Relaxed structures: Ta2TiO6

The Ti and Ta atoms of Ta2TiO6 were arranged in different patterns on the sites that they share. All patterns used one cell of 18 atoms with 6 of these sites, and the atoms and the lattice relaxed.

Ta2TiO6 (C2/m), C2/m order with 67% unlike pairs, spin-polarized, relaxed in r2SCAN (VASP):
{"group": "C2/m", "cell": {"a": 9.094, "b": 6.775, "c": 7.402, "beta": 113.83}, "sites": [["O", "4g", 0, 0.3064, 0], ["O", "4i", 0.0645, 0.5, 0.3708], ["O", "4i", 0.1028, 0, 0.3062], ["O", "4i", 0.2403, 0, 0.0353], ["O", "8j", 0.1736, 0.2029, 0.673], ["Ta", "4i", 0.1704, 0.5, 0.1709], ["Ta", "4i", 0.1787, 0.5, 0.6729], ["Ti", "2a", 0, 0, 0], ["Ti", "2c", 0, 0, 0.5]]}

Ta2TiO6 (C2/m), C2/m order with 67% unlike pairs, spin-polarized, relaxed in PBEsol (VASP) (doubtful):
{"group": "C2/m", "cell": {"a": 9.008, "b": 6.776, "c": 7.404, "beta": 115.32}, "sites": [["O", "4g", 0, 0.2987, 0], ["O", "4i", 0.0653, 0.5, 0.3672], ["O", "4i", 0.0975, 0, 0.3055], ["O", "4i", 0.2398, 0, 0.031], ["O", "8j", 0.1669, 0.2046, 0.6659], ["Ta", "4i", 0.1688, 0.5, 0.1727], ["Ta", "4i", 0.1807, 0.5, 0.6753], ["Ti", "2a", 0, 0, 0], ["Ti", "2c", 0, 0, 0.5]]}

Ta2TiO6 (Cm), relaxed in PBEsol (VASP):
{"group": "Cm", "cell": {"a": 8.985, "b": 6.79, "c": 7.378, "beta": 115.2}, "sites": [["O", "2a", 0.0718, 0.5, 0.3688], ["O", "2a", 0.1115, 0, 0.3221], ["O", "2a", 0.2251, 0, 0.0067], ["O", "2a", 0.2522, 0.5, 0.9639], ["O", "2a", 0.4071, 0.5, 0.7012], ["O", "2a", 0.4368, 0, 0.6293], ["O", "4b", 0.1716, 0.2026, 0.6648], ["O", "4b", 0.3425, 0.2871, 0.3404], ["O", "4b", 0.494, 0.21, 0.9995], ["Ta", "2a", 0.1789, 0.5, 0.675], ["Ta", "2a", 0.3223, 0, 0.3051], ["Ta", "2a", 0.3534, 0, 0.8416], ["Ta", "2a", 0.4904, 0.5, 0.4894], ["Ti", "2a", 0.0055, 0, 0.0155], ["Ti", "2a", 0.1719, 0.5, 0.172]]}

Ta2TiO6 (C2/m), C2/m order with 33% unlike pairs, spin-polarized, unstable to distortion according to a learned potential, relaxed in r2SCAN (VASP):
{"group": "C2/m", "cell": {"a": 9.08, "b": 6.737, "c": 7.481, "beta": 115.84}, "sites": [["O", "4g", 0, 0.2931, 0], ["O", "4i", 0.0642, 0.5, 0.3712], ["O", "4i", 0.1015, 0, 0.312], ["O", "4i", 0.24, 0, 0.0218], ["O", "8j", 0.1653, 0.2004, 0.6634], ["Ta", "2a", 0, 0, 0], ["Ta", "2c", 0, 0, 0.5], ["Ta", "4i", 0.1754, 0.5, 0.6858], ["Ti", "4i", 0.1519, 0.5, 0.1643]]}

Ta2TiO6 (C2/m), C2/m order with 33% unlike pairs, spin-polarized, unstable to distortion according to a learned potential, relaxed in PBEsol (VASP) (doubtful):
{"group": "C2/m", "cell": {"a": 9.024, "b": 6.735, "c": 7.455, "beta": 116.17}, "sites": [["O", "4g", 0, 0.295, 0], ["O", "4i", 0.0673, 0.5, 0.3718], ["O", "4i", 0.1009, 0, 0.3108], ["O", "4i", 0.2371, 0, 0.0165], ["O", "8j", 0.1659, 0.2025, 0.664], ["Ta", "2a", 0, 0, 0], ["Ta", "2c", 0, 0, 0.5], ["Ta", "4i", 0.1748, 0.5, 0.6872], ["Ti", "4i", 0.1536, 0.5, 0.1667]]}
